Cubic Mo4Cr3WMn4Ga4 from first principles

This crystal was modelled from MoCrMnAl (F-43m) by replacing 25% of the Cr by W in an ordered pattern, then replacing Al by Ga.

How was it computed?
Structure relaxed by PBEsol in our DFT code. Relaxed separately: the machine-learned potential SevenNet-l3i5.

Computing times, on virtual CPUs of a shared AMD EPYC server
Method | k-points | One run
PBEsol (our DFT code) | 5×5×5 | 85 s on 1 CPU
r2SCAN (VASP) | 5×5×5 | not given
TM (VASP) | 5×5×5 | not given
SevenNet-l3i5 | n/a | under 1 s on 1 CPU
PBEsol+DMFT (w2dynamics) | 6×6×6 | not given
One run is the wall time to compute the 16-atom cell from scratch, at fixed geometry with those k-points, plus any analysis of its bands, orbitals and charges, which differs between methods. DMFT's k-points and times are for primitive cells, which can have fewer atoms, and one run covers its bands and all the iterations of its loop.

The formation energy's elemental references include antiferromagnetic fcc Mn. The density of states is a broadened average over interpolated bands, and can be 20% or more from the value at the Fermi level itself. Bulk Mo4Cr3WMn4Ga4 was computed with parallel spins. At its relaxed geometry under PBEsol, one antiparallel start ends within 15 meV per magnetic atom, so the true order is left open.

Where are the atoms?
The crystal is cubic (P-43m). Its primitive cell in POSCAR format:
Mo4Cr3WMn4Ga4
1.0
5.9392 0 0
0 -5.9392 0
0 0 -5.9392
Ga W Cr Mn Mo
4 1 3 4 4
Direct
0.4951 0.5049 0.5049
0.4951 0.9951 0.9951
0.0049 0.5049 0.9951
0.0049 0.9951 0.5049
0.75 0.25 0.25
0.75 0.75 0.75
0.25 0.25 0.75
0.25 0.75 0.25
0.25 0.75 0.75
0.25 0.25 0.25
0.75 0.75 0.25
0.75 0.25 0.75
0.0038 0.9962 0.9962
0.0038 0.5038 0.5038
0.4962 0.9962 0.5038
0.4962 0.5038 0.9962

What does the calculation predict?
Property | Method and value
Formation energy (eV/atom) | PBEsol gives 0.043, SevenNet-l3i5 gives 0.004
Spin moment per atom (μB) | PBEsol gives 0.49
Volume per atom (Å³) | PBEsol gives 13.09, SevenNet-l3i5 gives 13.28
Density of states within 0.4 eV of E_F (states/eV per atom) | PBEsol gives 0.81

It has no band gap in PBEsol, and the states at the Fermi level are mainly Mn d and Cr d. The hybrid HSE06 in our DFT code has no result, as its electronic state failed the program's own checks. Dynamical mean-field theory (PBEsol+DMFT in w2dynamics; U = 4.5 eV and J = 0.7 eV on Cr d; U = 6 eV and J = 0.76 eV on Mn d; U = 3.2 eV and J = 0.53 eV on Mo d) describes the paramagnet at 600 K. Such results depend on U and J. The paramagnet is a metal whose quasiparticles are damped, so its mass enhancement is rough. It has a mass enhancement of 2.2 and unscreened d moments of up to 1.3 μB.

What is known of its stability?
At 0 K, SevenNet-l3i5 finds it unstable, with imaginary vibration at the zone centre (down to 86i cm⁻¹). In PBEsol it is unstable against its elements.